Relaxed structures: Ag2CO3

In Ag2CO3, one C atom in 6 (site 1 of 3) was replaced by B, Al or Si. All runs used one cell of 36 atoms, in which the atoms and the lattice relaxed.

Ag2CO3 (P-6), relaxed in r2SCAN:
{"group": "P-6", "cell": {"a": 9.119, "c": 3.234}, "sites": [["Ag", "3j", 0.3344, 0.3318, 0], ["Ag", "3k", 0.0308, 0.3321, 0.5], ["C", "1a", 0, 0, 0], ["C", "1c", "1/3", "2/3", 0], ["C", "1f", "2/3", "1/3", 0.5], ["O", "3j", 0.1607, 0.0586, 0], ["O", "3j", 0.1724, 0.5649, 0], ["O", "3k", 0.5755, 0.4054, 0.5]]}

Ag2CO3 (P-6), relaxed in PBEsol:
{"group": "P-6", "cell": {"a": 9.116, "c": 3.148}, "sites": [["Ag", "3j", 0.0133, 0.3327, 0], ["Ag", "3k", 0.0216, 0.6903, 0.5], ["C", "1a", 0, 0, 0], ["C", "1c", "1/3", "2/3", 0], ["C", "1f", "2/3", "1/3", 0.5], ["O", "3j", 0.1623, 0.0965, 0], ["O", "3j", 0.171, 0.6008, 0], ["O", "3k", 0.5733, 0.1696, 0.5]]}

B substituting for C (site 1 of 3) in Ag2CO3 (P-6), 1 in 6, spin-polarized, relaxed in r2SCAN:
{"group": "P-6", "cell": {"a": 9.069, "c": 6.509}, "sites": [["Ag", "3j", 0.0074, 0.3299, 0], ["Ag", "3k", 0.3387, 0.0046, 0.5], ["Ag", "6l", 0.0352, 0.7067, 0.2449], ["B", "1a", 0, 0, 0], ["C", "1b", 0, 0, 0.5], ["C", "1c", "1/3", "2/3", 0], ["C", "1d", "1/3", "2/3", 0.5], ["C", "2i", "2/3", "1/3", 0.2498], ["O", "3j", 0.171, 0.6016, 0], ["O", "3j", 0.1727, 0.1097, 0], ["O", "3k", 0.1618, 0.1016, 0.5], ["O", "3k", 0.1726, 0.6141, 0.5], ["O", "6l", 0.5771, 0.1693, 0.2498]]}

B substituting for C (site 1 of 3) in Ag2CO3 (P-6), 1 in 6, spin-polarized, relaxed in PBEsol:
{"group": "P-6", "cell": {"a": 9.069, "c": 6.344}, "sites": [["Ag", "3j", 0.0187, 0.6874, 0], ["Ag", "3k", 0.0085, 0.6737, 0.5], ["Ag", "6l", 0.028, 0.3273, 0.2443], ["B", "1a", 0, 0, 0], ["C", "1b", 0, 0, 0.5], ["C", "1c", "1/3", "2/3", 0], ["C", "1d", "1/3", "2/3", 0.5], ["C", "2i", "2/3", "1/3", 0.2526], ["O", "3j", 0.1701, 0.5732, 0], ["O", "3j", 0.1742, 0.0693, 0], ["O", "3k", 0.1631, 0.0661, 0.5], ["O", "3k", 0.171, 0.5635, 0.5], ["O", "6l", 0.5772, 0.4085, 0.2526]]}

Al substituting for C (site 1 of 3) in Ag2CO3 (P-6), 1 in 6, relaxed in r2SCAN:
{"group": "P-6", "cell": {"a": 9.178, "c": 6.525}, "sites": [["Ag", "3j", 0.0035, 0.3376, 0], ["Ag", "3k", 0.339, 0.0064, 0.5], ["Ag", "6l", 0.0375, 0.7022, 0.256], ["Al", "1a", 0, 0, 0], ["C", "1b", 0, 0, 0.5], ["C", "1c", "1/3", "2/3", 0], ["C", "1d", "1/3", "2/3", 0.5], ["C", "2i", "2/3", "1/3", 0.2572], ["O", "3j", 0.1731, 0.6041, 0], ["O", "3j", 0.2107, 0.1375, 0], ["O", "3k", 0.1603, 0.0981, 0.5], ["O", "3k", 0.1738, 0.6107, 0.5], ["O", "6l", 0.5776, 0.1714, 0.2572]]}

Al substituting for C (site 1 of 3) in Ag2CO3 (P-6), 1 in 6, relaxed in PBEsol:
{"group": "P-6", "cell": {"a": 9.136, "c": 6.408}, "sites": [["Ag", "3j", 0.0093, 0.6721, 0], ["Ag", "3k", 0.0032, 0.669, 0.5], ["Ag", "6l", 0.0378, 0.3345, 0.2577], ["Al", "1a", 0, 0, 0], ["C", "1b", 0, 0, 0.5], ["C", "1c", "1/3", "2/3", 0], ["C", "1d", "1/3", "2/3", 0.5], ["C", "2i", "2/3", "1/3", 0.2591], ["O", "3j", 0.1714, 0.5711, 0], ["O", "3j", 0.2137, 0.0763, 0], ["O", "3k", 0.1622, 0.0678, 0.5], ["O", "3k", 0.172, 0.5655, 0.5], ["O", "6l", 0.5781, 0.4082, 0.259]]}

Si substituting for C (site 1 of 3) in Ag2CO3 (P-6), 1 in 6, relaxed in r2SCAN:
{"group": "P-6", "cell": {"a": 9.216, "c": 6.522}, "sites": [["Ag", "3j", 0.348, 0.0053, 0], ["Ag", "3k", 0.3318, 0.001, 0.5], ["Ag", "6l", 0.029, 0.6916, 0.2618], ["C", "1b", 0, 0, 0.5], ["C", "1c", "1/3", "2/3", 0], ["C", "1d", "1/3", "2/3", 0.5], ["C", "2i", "2/3", "1/3", 0.2576], ["O", "3j", 0.1751, 0.6141, 0], ["O", "3j", 0.194, 0.1266, 0], ["O", "3k", 0.1595, 0.0986, 0.5], ["O", "3k", 0.1735, 0.6035, 0.5], ["O", "6l", 0.574, 0.1721, 0.2576], ["Si", "1a", 0, 0, 0]]}

Si substituting for C (site 1 of 3) in Ag2CO3 (P-6), 1 in 6, relaxed in PBEsol:
{"group": "P-6", "cell": {"a": 9.189, "c": 6.376}, "sites": [["Ag", "3j", 0.0048, 0.3418, 0], ["Ag", "3k", 0.0152, 0.3325, 0.5], ["Ag", "6l", 0.0242, 0.688, 0.2643], ["C", "1b", 0, 0, 0.5], ["C", "1c", "1/3", "2/3", 0], ["C", "1d", "1/3", "2/3", 0.5], ["C", "2i", "2/3", "1/3", 0.2568], ["O", "3j", 0.173, 0.6078, 0], ["O", "3j", 0.1971, 0.1246, 0], ["O", "3k", 0.1614, 0.0928, 0.5], ["O", "3k", 0.1721, 0.5977, 0.5], ["O", "6l", 0.5737, 0.1709, 0.2568], ["Si", "1a", 0, 0, 0]]}
